Relaxed structures: NiCuIn

In NiCuIn, every Ni atom was replaced by Pd or Ag. Each began in the structure of NiCuIn, and the atoms and the lattice relaxed within its symmetry.

AgCuIn (P3m1), unstable to distortion according to a learned potential, relaxed in PBE (GPAW):
{"group": "P3m1", "cell": {"a": 4.562, "c": 2.941}, "sites": [["Ag", "1b", "1/3", "2/3", 0.9765], ["Cu", "1a", 0, 0, 0.6237], ["In", "1c", "2/3", "1/3", 0.3998]]}

AgCuIn (P3m1), held on the lattice of NiCuIn, relaxed in PBE (GPAW):
{"group": "P3m1", "cell": {"a": 4.225, "c": 2.858}, "sites": [["Ag", "1b", "1/3", "2/3", 0.9716], ["Cu", "1a", 0, 0, 0.6538], ["In", "1c", "2/3", "1/3", 0.3745]]}
